Orthorhombic Ag2TiTe3 from first principles

Ag2TiTe3 was built from Ag2GeTe3 (Cmc21) by replacing Ge by Ti.

How was it computed?
PBEsol: plane-wave DFT (VASP), gave the structure
HSE06: hybrid DFT (VASP), at the PBEsol geometry
SevenNet-0: machine-learned potential, relaxed for itself
r2SCAN: meta-GGA DFT (VASP), at the PBEsol geometry

Computing times, on virtual CPUs of a shared Intel Xeon server
Method | k-points | One run
PBEsol (VASP) | 5×5×5 | 4.7 min on 2 CPUs
r2SCAN (VASP) | 5×5×5 | 3.9 min on 6 CPUs
HSE06 (VASP) | 3×3×3 | 6.7 min on 16 CPUs
SevenNet-0 | n/a | under 1 s on 1 CPU
One run is the wall time to compute the 12-atom cell from scratch, at fixed geometry with those k-points, plus any analysis of its bands, orbitals and charges, which differs between methods.

Spin-orbit coupling is left out of the properties listed below, though the crystal holds Te.

What does the calculation predict?
Property | Method and value
Band gap (eV) | PBEsol gives 0.12, HSE06 gives 0.73, r2SCAN gives 0.27
Formation energy (eV/atom) | PBEsol gives −0.200, SevenNet-0 gives −0.268
Volume per atom (Å³) | PBEsol gives 30.05, SevenNet-0 gives 32.64
Bulk modulus (GPa) | SevenNet-0 gives 37

What is known of its stability?
At 0 K, SevenNet-0 finds no imaginary vibration at the zone centre.

Where are the atoms?
The crystal is orthorhombic (Cmc21). Its primitive cell in extended XYZ format, in Å:
12
Lattice="6.4546 -3.7489 0 6.4546 3.7489 0 0 0 7.4499" pbc="T T T"
Ti 6.455 -1.094 3.552
Ti 6.455 1.094 7.277
Ag 8.601 -2.49 0.087
Ag 4.308 2.49 3.812
Ag 4.308 -2.49 0.087
Ag 8.601 2.49 3.812
Te 6.455 -1.347 6.197
Te 6.455 1.347 2.472
Te 8.508 -2.446 2.801
Te 4.401 2.446 6.525
Te 4.401 -2.446 2.801
Te 8.508 2.446 6.525

Ti has 4 Te at 2.57 to 2.67 Å; Ag has 4 Te at 2.72 to 2.78 Å.